Crystal record: Cr2WMoN4 (Cm)

The starting structure is that of MoN (P6_3/mmc), with 1/2 of the Mo replaced by Cr and 1/4 of the Mo replaced by W in one ordered arrangement.

How was it computed?
PBE: plane-wave DFT (VASP), gave the structure
PET-OMat-S: machine-learned potential, relaxed for itself
LAK: meta-GGA DFT (VASP), relaxed for itself

Computing times, on virtual CPUs of a shared server
Method | k-points | Work | Runs | Total CPU time
PBE (VASP) | 12×8×12 | 6 cells of 8 atoms, relaxed | 48 | 17 h
LAK (VASP) | 12×8×12 | 2 cells of 8 atoms, relaxed | 26 | 14 h
PET-OMat-S | n/a | 6 cells of 8 atoms, relaxed, some with phonons and elastic constants | 137 | 0.8 min
This crystal was computed as one of a series. A total includes any relaxation, mostly from another method's geometry, and further runs for band edges, spin states, other properties or references, whose cells and meshes can differ.

A machine-learned potential finds that this structure, once disturbed, distorts and gains at least 9 meV per atom. The properties listed below are for a state with no moment on Cr. The density of states is a broadened average over interpolated bands, and can be 20% or more from the value at the Fermi level itself. A review of the runs doubts the volume per atom from LAK (VASP), as this method may have relaxed the cell to another structure than the given one.

Where are the atoms?
The crystal is monoclinic (Cm). Its primitive cell in fractional coordinates:
a, b, c = 2.797, 4.842, 6.128 Å; α, β, γ = 113.17°, 103.19°, 90°
N 0.619 0.9501 0.238
N 0.3754 0.0335 0.7509
N 0.1304 0.4651 0.2609
N 0.8758 0.5498 0.7515
Cr 0.9965 0.0028 0.9929
Cr 0.754 0.764 0.508
Mo 0.2468 0.2389 0.4936
W 0.5021 0.4957 0.0041

What is known of its stability?
At 0 K, PET-OMat-S finds it unstable, with imaginary vibration in a supercell of 32 atoms (down to 94i cm⁻¹).

What does the calculation predict?
Formation energy (eV/atom): PBE gives −0.389, PET-OMat-S gives −0.462
Volume per atom (Å³): PBE gives 9.24, PET-OMat-S gives 9.23, LAK gives 9.49
Bulk modulus (GPa): PET-OMat-S gives 311
Density of states at E_F (states/eV per atom): PBE gives 0.63, LAK gives 0.52

It has no band gap in PBE, and the states at the Fermi level are mainly Cr d.